Relaxed structures: LaSc2Rh9

Films of LaSc2Rh9 with (100) faces were cut to different thicknesses. Each has the bulk's composition, and bare surfaces. Indices refer to the conventional cell of the ordered crystal (C2/m). The in-plane lattice was held at the bulk's, and all atoms relaxed.

The (100) surface of LaSc2Rh9 (C2/m), 4.2 Å film, relaxed in PBEsol:
12
Lattice="5.1589 0 0 0 9.0241 0 0 0 15.7928" pbc="T T F"
Rh 1.356 1.264 6.712
Rh 3.803 1.264 6.712
Rh 0 8.033 6.69
Sc 2.579 4.125 6.834
Rh 0 5.535 7.019
Rh 0 3.033 7.896
La 2.579 7.545 7.896
Rh 0 0.531 8.774
Sc 2.579 1.94 8.959
Rh 1.356 4.801 9.081
Rh 3.803 4.801 9.081
Rh 0 7.056 9.103

The (100) surface of LaSc2Rh9 (C2/m), 8.4 Å film, relaxed in PBEsol:
24
Lattice="5.1589 0 0 0 9.0241 0 0 0 20.0079" pbc="T T F"
Rh 1.344 1.295 6.676
Rh 3.815 1.295 6.676
Rh 0 8.063 6.705
Sc 2.579 3.992 6.975
Rh 0 5.603 7.111
La 2.579 7.617 7.811
Rh 0 3.067 7.862
Rh 0 0.672 8.792
Sc 2.579 1.808 9.185
Rh 1.286 4.83 9.228
Rh 3.873 4.83 9.228
Rh 0 7.074 9.246
Sc 0 2.778 10.822
Rh 2.579 6.536 10.762
Rh 1.294 8.78 10.779
Rh 3.865 8.78 10.779
Rh 2.579 3.913 11.216
Rh 2.579 1.519 12.146
La 0 5.992 12.197
Rh 2.579 8.006 12.897
Sc 0 0.594 13.033
Rh 1.235 3.29 13.332
Rh 3.923 3.29 13.332
Rh 2.579 5.546 13.303

The (100) surface of LaSc2Rh9 (C2/m), 12.6 Å film, relaxed in PBEsol:
36
Lattice="5.1589 0 0 0 9.0241 0 0 0 24.223" pbc="T T F"
Rh 1.348 1.33 6.68
Rh 3.811 1.33 6.68
Rh 0 8.095 6.703
Sc 2.579 4.024 6.969
Rh 0 5.623 7.125
La 2.579 7.647 7.826
Rh 0 3.082 7.91
Rh 0 0.691 8.779
Sc 2.579 1.865 9.187
Rh 1.301 4.851 9.22
Rh 3.858 4.851 9.22
Rh 0 7.106 9.249
Rh 2.579 6.557 10.798
Rh 1.293 8.815 10.766
Rh 3.866 8.815 10.766
Sc 0 2.706 10.922
Rh 2.579 3.975 11.263
Rh 2.579 1.553 12.111
La 0 6.065 12.111
Rh 2.579 8.155 12.96
Sc 0 0.4 13.301
Rh 2.579 5.573 13.425
Rh 1.293 3.315 13.457
Rh 3.866 3.315 13.457
Sc 2.579 1.241 15.036
Rh 0 5.024 14.974
Rh 1.301 7.279 15.003
Rh 3.858 7.279 15.003
Rh 0 2.415 15.444
Rh 0 0.024 16.313
La 2.579 4.483 16.397
Rh 0 6.507 17.098
Sc 2.579 8.106 17.254
Rh 1.348 1.776 17.543
Rh 3.811 1.776 17.543
Rh 0 4.035 17.52
